Cubic KCaIrH6 from first principles

This crystal was built from NaCaIrH6 (F-43m) by replacing Na by K.

How was it computed?
The geometry is from r2SCAN (our DFT code, 500 eV cutoff) under symmetry constraints. Values from the hybrid HSE06 (VASP), PBEsol (VASP) and r2SCAN+SOC (VASP) follow a separate relaxation.

Computing times, on virtual CPUs of a shared AMD EPYC server
Method | k-points | One run
r2SCAN (our DFT code) | 6×6×6 | 22 s on 1 CPU
PBEsol (VASP) | 6×6×6 | not given
r2SCAN+SOC (VASP) | 6×6×6 | not given
DSH (VASP) | 3×3×3 | not given
HSE06 (VASP) | 3×3×3 | not given
RPA@r2SCAN (VASP) | n/a | not given
One run is the wall time to compute the 9-atom cell from scratch, at fixed geometry with those k-points, plus any analysis of its bands, orbitals and charges, which differs between methods. One run of DSH (VASP) leaves out the run for its permittivity. Semilocal runs correct the energies, forces and stresses of HSE06 (VASP) for a coarse k-mesh, and a single run's time leaves them out. The RPA's time for a cell covers about twenty starts of its program, on the primitive cell and several k-meshes, which count as one run.

The HSE06 k-mesh is coarse, which can put its gap about 0.05 eV off.

Where are the atoms?
The crystal is cubic (F-43m). Its primitive cell in fractional coordinates:
a, b, c = 5.318, 5.318, 5.318 Å; α, β, γ = 60°, 60°, 60°
H 0.9724 0.5276 0.5276
H 0.9724 0.9724 0.5276
H 0.5276 0.9724 0.9724
H 0.5276 0.5276 0.9724
H 0.5276 0.9724 0.5276
H 0.9724 0.5276 0.9724
K 0 0 0
Ca 0.5 0.5 0.5
Ir 0.75 0.75 0.75

What does the calculation predict?
Property | r2SCAN | HSE06 | PBEsol | r2SCAN+SOC
Band gap (eV) | 3.61 | 4.59 | 3.10 | 3.24
Formation energy (eV/atom) | −0.602 | −0.589 | −0.546 | n/a
Volume per atom (Å³) | 11.81 | 11.92 | 11.55 | 11.85
Mean static permittivity | 9.4 | n/a | 9.9 | n/a
Bulk modulus (GPa) | n/a | 40 | 41 | n/a
Harmonic-mean electron mass (m_e) | 0.589 | 0.573 | 0.574 | n/a

In r2SCAN the valence edge is mainly Ir d; the conduction edge is mainly H s and Ir d. The hybrid DSH in the program VASP disagrees on the band gap, giving 6.19 eV. N12 in the program VASP disagrees on the formation energy, giving −0.361 eV/atom.

What is known of its stability?
At 0 K, r2SCAN finds no imaginary vibration at the zone centre. The RPA's numerical error is about 5 meV per atom in a crystal with a clear gap and 15 in one without, or at times three times that, so it doesn't resolve smaller differences. In RPA@r2SCAN (VASP), at the r2SCAN geometry, this crystal's formation energy from the elements is −0.508 eV/atom.